Computed properties of Sr2AgAuBi2 (P-6m2)

The starting structure is that of SrAgBi (P6_3/mmc), with half of the Ag replaced by Au in one ordered arrangement.

How was it computed?
We optimised the atoms and lattice with plane-wave PBE in Quantum ESPRESSO, keeping the symmetry. For comparison we relaxed it with the machine-learned potential PET-OMAD-S.

Computing times, on virtual CPUs of a shared server
Method | k-points | One run
PBE (Quantum ESPRESSO) | 6×6×3 | 4.1 min on 2 CPUs
HSE06+D3(BJ) (VASP) | 3×3×2 | not given
PET-OMAD-S | n/a | under 1 s on 1 CPU
One run is the wall time to compute the 6-atom cell from scratch, at fixed geometry with those k-points, plus any analysis of its bands, orbitals and charges, which differs between methods.

Where are the atoms?
Hexagonal, P-6m2 (No. 187), with a = 4.921 Å, c = 8.818 Å
Sr 2i (2/3, 1/3, 0.251)
Ag 1a (0, 0, 0)
Au 1d (1/3, 2/3, 1/2)
Bi 1b (0, 0, 1/2), 1c (1/3, 2/3, 0)

What does the calculation predict?
Formation energy (eV/atom): PBE gives −0.672, PET-OMAD-S gives −0.675
Volume per atom (Å³): PBE gives 30.82, PET-OMAD-S gives 28.96
Bulk modulus (GPa): PBE gives 37, PET-OMAD-S gives 42
Highest TO phonon at Γ (cm⁻¹): PBE gives 125, PET-OMAD-S gives 144

It has no band gap in PBE.

What is known of its stability?
At 0 K, PBE finds it unstable, with imaginary vibration at the zone centre (down to 27i cm⁻¹).